Relaxed structures: MnFePtNi9

Biaxial strain was applied to MnFePtNi9 in the (110) plane. Positive strain is tensile. The atoms and the rest of the lattice relaxed, so that the only stress is the imposed one.

MnFePtNi9 (P4mm), -2% biaxial strain in the (110) plane, spin-polarized, relaxed in PBE (VASP):
{"group": "Cmm2", "cell": {"a": 4.979, "b": 5.16, "c": 10.559}, "sites": [["Fe", "2a", 0, 0, 0.3305], ["Mn", "2a", 0, 0, 0.0041], ["Ni", "2b", 0, 0.5, 0.0045], ["Ni", "2b", 0, 0.5, 0.3303], ["Ni", "2b", 0, 0.5, 0.6653], ["Ni", "4c", 0.25, 0.25, 0.1699], ["Ni", "4c", 0.25, 0.25, 0.4905], ["Ni", "4c", 0.25, 0.25, 0.8395], ["Pt", "2a", 0, 0, 0.6654]]}

MnFePtNi9 (P4mm), -1% biaxial strain in the (110) plane, spin-polarized, relaxed in PBE (VASP):
{"group": "Cmm2", "cell": {"a": 5.03, "b": 5.117, "c": 10.666}, "sites": [["Fe", "2a", 0, 0, 0.3306], ["Mn", "2a", 0, 0, 0.004], ["Ni", "2b", 0, 0.5, 0.0044], ["Ni", "2b", 0, 0.5, 0.3305], ["Ni", "2b", 0, 0.5, 0.6653], ["Ni", "4c", 0.25, 0.25, 0.17], ["Ni", "4c", 0.25, 0.25, 0.4907], ["Ni", "4c", 0.25, 0.25, 0.8392], ["Pt", "2a", 0, 0, 0.6654]]}

MnFePtNi9 (P4mm), +1% biaxial strain in the (110) plane, spin-polarized, relaxed in PBE (VASP):
{"group": "Cmm2", "cell": {"a": 5.048, "b": 5.132, "c": 10.882}, "sites": [["Fe", "2a", 0, 0, 0.6692], ["Mn", "2a", 0, 0, 0.9961], ["Ni", "2b", 0, 0.5, 0.3347], ["Ni", "2b", 0, 0.5, 0.6692], ["Ni", "2b", 0, 0.5, 0.9958], ["Ni", "4c", 0.25, 0.25, 0.1614], ["Ni", "4c", 0.25, 0.25, 0.509], ["Ni", "4c", 0.25, 0.25, 0.8297], ["Pt", "2a", 0, 0, 0.3348]]}

MnFePtNi9 (P4mm), +2% biaxial strain in the (110) plane, spin-polarized, relaxed in PBE (VASP):
{"group": "Cmm2", "cell": {"a": 5.019, "b": 5.182, "c": 10.99}, "sites": [["Fe", "2a", 0, 0, 0.6691], ["Mn", "2a", 0, 0, 0.9962], ["Ni", "2b", 0, 0.5, 0.3348], ["Ni", "2b", 0, 0.5, 0.669], ["Ni", "2b", 0, 0.5, 0.9958], ["Ni", "4c", 0.25, 0.25, 0.1617], ["Ni", "4c", 0.25, 0.25, 0.5088], ["Ni", "4c", 0.25, 0.25, 0.8295], ["Pt", "2a", 0, 0, 0.3349]]}

MnFePtNi9 (P4mm), +2% biaxial strain in the (110) plane, other dimensions held, spin-polarized, relaxed in PBE (VASP):
{"group": "Cmm2", "cell": {"a": 5.081, "b": 5.182, "c": 10.99}, "sites": [["Fe", "2a", 0, 0, 0.6691], ["Mn", "2a", 0, 0, 0.9962], ["Ni", "2b", 0, 0.5, 0.3348], ["Ni", "2b", 0, 0.5, 0.669], ["Ni", "2b", 0, 0.5, 0.9959], ["Ni", "4c", 0.25, 0.25, 0.1619], ["Ni", "4c", 0.25, 0.25, 0.5088], ["Ni", "4c", 0.25, 0.25, 0.8293], ["Pt", "2a", 0, 0, 0.3349]]}
